Relaxed structures: InGa2AlP2N2

A uniaxial stress strained InGa2AlP2N2 along [010]. Positive strain is tensile. Indices refer to the conventional cell of the ordered crystal (P2). The atoms and the rest of the lattice relaxed, so that the only stress is the imposed one.

InGa2AlP2N2 (P2), relaxed in r2SCAN (VASP):
{"group": "P2", "cell": {"a": 5.092, "b": 5.043, "c": 5.105, "beta": 91.36}, "sites": [["Al", "1c", 0.5, 0.0551, 0], ["Ga", "1a", 0, 0.4538, 0], ["Ga", "1b", 0, 0.0344, 0.5], ["In", "1d", 0.5, 0.4553, 0.5], ["N", "2e", 0.2408, 0.2344, 0.7718], ["P", "2e", 0.2433, 0.7664, 0.2357]]}

InGa2AlP2N2 (P2), relaxed in PBEsol (VASP):
{"group": "P2", "cell": {"a": 5.083, "b": 5.04, "c": 5.083, "beta": 91.47}, "sites": [["Al", "1b", 0, 0.9431, 0.5], ["Ga", "1a", 0, 0.5495, 0], ["Ga", "1c", 0.5, 0.9645, 0], ["In", "1d", 0.5, 0.5447, 0.5], ["N", "2e", 0.2296, 0.7654, 0.7608], ["P", "2e", 0.2344, 0.2337, 0.2425]]}

InGa2AlP2N2 (P2), -2% uniaxial strain along [010], relaxed in r2SCAN (VASP):
{"group": "P2", "cell": {"a": 5.127, "b": 4.943, "c": 5.14, "beta": 91.42}, "sites": [["Al", "1c", 0.5, 0.0563, 0], ["Ga", "1a", 0, 0.4521, 0], ["Ga", "1b", 0, 0.0359, 0.5], ["In", "1d", 0.5, 0.4539, 0.5], ["N", "2e", 0.2409, 0.2339, 0.772], ["P", "2e", 0.2429, 0.7669, 0.236]]}

InGa2AlP2N2 (P2), -2% uniaxial strain along [010], relaxed in PBEsol (VASP):
{"group": "P2", "cell": {"a": 5.118, "b": 4.939, "c": 5.121, "beta": 91.46}, "sites": [["Al", "1c", 0.5, 0.0585, 0], ["Ga", "1a", 0, 0.4501, 0], ["Ga", "1b", 0, 0.0364, 0.5], ["In", "1d", 0.5, 0.4535, 0.5], ["N", "2e", 0.2389, 0.234, 0.7706], ["P", "2e", 0.2427, 0.7668, 0.2351]]}

InGa2AlP2N2 (P2), -1% uniaxial strain along [010], relaxed in r2SCAN (VASP):
{"group": "P2", "cell": {"a": 5.11, "b": 4.993, "c": 5.122, "beta": 91.39}, "sites": [["Al", "1c", 0.5, 0.0556, 0], ["Ga", "1a", 0, 0.4528, 0], ["Ga", "1b", 0, 0.0353, 0.5], ["In", "1d", 0.5, 0.4547, 0.5], ["N", "2e", 0.2409, 0.2342, 0.7719], ["P", "2e", 0.243, 0.7666, 0.2358]]}

InGa2AlP2N2 (P2), -1% uniaxial strain along [010], relaxed in PBEsol (VASP):
{"group": "P2", "cell": {"a": 5.101, "b": 4.989, "c": 5.102, "beta": 91.46}, "sites": [["Al", "1c", 0.5, 0.0577, 0], ["Ga", "1a", 0, 0.4503, 0], ["Ga", "1b", 0, 0.0359, 0.5], ["In", "1d", 0.5, 0.4544, 0.5], ["N", "2e", 0.2391, 0.2343, 0.7705], ["P", "2e", 0.2426, 0.7665, 0.2347]]}

InGa2AlP2N2 (P2), +1% uniaxial strain along [010], relaxed in r2SCAN (VASP):
{"group": "P2", "cell": {"a": 5.075, "b": 5.094, "c": 5.088, "beta": 91.35}, "sites": [["Al", "1c", 0.5, 0.0547, 0], ["Ga", "1a", 0, 0.4541, 0], ["Ga", "1b", 0, 0.0335, 0.5], ["In", "1d", 0.5, 0.4562, 0.5], ["N", "2e", 0.2409, 0.2346, 0.7717], ["P", "2e", 0.2434, 0.7661, 0.2353]]}

InGa2AlP2N2 (P2), +1% uniaxial strain along [010], relaxed in PBEsol (VASP):
{"group": "P2", "cell": {"a": 5.064, "b": 5.09, "c": 5.066, "beta": 91.49}, "sites": [["Al", "1b", 0, 0.9438, 0.5], ["Ga", "1a", 0, 0.5494, 0], ["Ga", "1c", 0.5, 0.9649, 0], ["In", "1d", 0.5, 0.5441, 0.5], ["N", "2e", 0.2297, 0.7651, 0.7607], ["P", "2e", 0.2342, 0.2338, 0.2424]]}

InGa2AlP2N2 (P2), +2% uniaxial strain along [010], relaxed in r2SCAN (VASP):
{"group": "P2", "cell": {"a": 5.059, "b": 5.144, "c": 5.07, "beta": 91.34}, "sites": [["Al", "1c", 0.5, 0.054, 0], ["Ga", "1a", 0, 0.454, 0], ["Ga", "1b", 0, 0.0332, 0.5], ["In", "1d", 0.5, 0.4572, 0.5], ["N", "2e", 0.2411, 0.2348, 0.7715], ["P", "2e", 0.2432, 0.766, 0.2349]]}

InGa2AlP2N2 (P2), +2% uniaxial strain along [010], relaxed in PBEsol (VASP):
{"group": "P2", "cell": {"a": 5.046, "b": 5.14, "c": 5.05, "beta": 91.52}, "sites": [["Al", "1b", 0, 0.9445, 0.5], ["Ga", "1a", 0, 0.5492, 0], ["Ga", "1c", 0.5, 0.9653, 0], ["In", "1d", 0.5, 0.5435, 0.5], ["N", "2e", 0.2298, 0.7648, 0.7605], ["P", "2e", 0.2339, 0.234, 0.2424]]}

InGa2AlP2N2 (P2), +2% uniaxial strain along [010], other dimensions held, relaxed in r2SCAN (VASP):
{"group": "P2", "cell": {"a": 5.092, "b": 5.144, "c": 5.105, "beta": 91.36}, "sites": [["Al", "1c", 0.5, 0.054, 0], ["Ga", "1a", 0, 0.4539, 0], ["Ga", "1b", 0, 0.033, 0.5], ["In", "1d", 0.5, 0.4574, 0.5], ["N", "2e", 0.2414, 0.2348, 0.7717], ["P", "2e", 0.2431, 0.766, 0.2352]]}

InGa2AlP2N2 (P2), +2% uniaxial strain along [010], other dimensions held, relaxed in PBEsol (VASP):
{"group": "P2", "cell": {"a": 5.083, "b": 5.14, "c": 5.084, "beta": 91.47}, "sites": [["Al", "1b", 0, 0.9444, 0.5], ["Ga", "1a", 0, 0.5491, 0], ["Ga", "1c", 0.5, 0.9654, 0], ["In", "1d", 0.5, 0.5432, 0.5], ["N", "2e", 0.2296, 0.7649, 0.7602], ["P", "2e", 0.2342, 0.234, 0.2424]]}
